Crystal record: Al4Se3SH4 (P1)

Al4Se3SH4 was derived from GaSeH (P1) by replacing Ga by Al, then replacing 25% of the Se by S in an ordered pattern.

How was it computed?
We optimised the atoms and lattice with plane-wave r2SCAN+D3(BJ) in our DFT code. For comparison we relaxed it with the hybrid HSE06+D3(BJ) (our DFT code).

Computing times, on virtual CPUs of a shared AMD EPYC server
Method | k-points | One run
r2SCAN+D3(BJ) (our DFT code) | 7×4×3 | 1.6 min on 1 CPU
r2SCAN+D3(BJ) (GPAW) | 7×4×3 | not given
r2SCAN (GPAW) | 7×4×3 | not given
HSE06+D3(BJ) (our DFT code) | 4×3×2 | 2.1 min on 1 CPU
One run is the wall time to compute the 12-atom cell from scratch, at fixed geometry with those k-points, plus any analysis of its bands, orbitals and charges, which differs between methods. Semilocal runs correct the energies, forces and stresses of HSE06+D3(BJ) (our DFT code) for a coarse k-mesh, and a single run's time leaves them out.

The formation energy's elemental references include the S8 molecule. HSE06+D3(BJ) (our DFT code): In tests on layered crystals, this functional made a layer's own lattice about 1% too small, and put the layers about 3% too close. The HSE06+D3(BJ) k-mesh is coarse, which can put its gap about 0.05 eV off.

Where are the atoms?
data_Al4Se3SH4
_symmetry_space_group_name_H-M 'P1'
_symmetry_Int_Tables_number 1
_cell_length_a 3.695
_cell_length_b 6.396
_cell_length_c 11.121
_cell_angle_alpha 106.69
_cell_angle_beta 99.27
_cell_angle_gamma 90.01
loop_
_atom_site_label
_atom_site_fract_x
_atom_site_fract_y
_atom_site_fract_z
H1 0.7507 0.7349 0.6083
H2 0.2212 0.3777 0.6283
H3 0.3755 0.3109 0.6061
H4 0.8854 0.8263 0.6165
Al1 0.9924 0.987 0.9844
Al2 0.4928 0.4977 0.9849
Al3 0.612 0.6167 0.2303
Al4 0.1112 0.1136 0.2295
S1 0.947 0.6116 0.8905
Se1 0.4392 0.1045 0.8745
Se2 0.6645 0.3364 0.3395
Se3 0.1663 0.8379 0.3421

What is known of its stability?
At 0 K, r2SCAN+D3(BJ) finds it unstable, with imaginary vibration at the zone centre (down to 62i cm⁻¹), though rVV10 in our DFT code finds no imaginary vibration at the zone centre.

What does the calculation predict?
Property | Method and value
Band gap (eV) | r2SCAN+D3(BJ) gives 2.21, HSE06+D3(BJ) gives 2.61
Formation energy (eV/atom) | r2SCAN+D3(BJ) gives −0.571, HSE06+D3(BJ) gives −0.543
Volume per atom (Å³) | r2SCAN+D3(BJ) gives 20.68, HSE06+D3(BJ) gives 19.87

In r2SCAN+D3(BJ) the gap is indirect; the valence edge is mainly Se p and Al p. LDA in the program VASP has no result, as its relaxation didn't settle in 14 steps.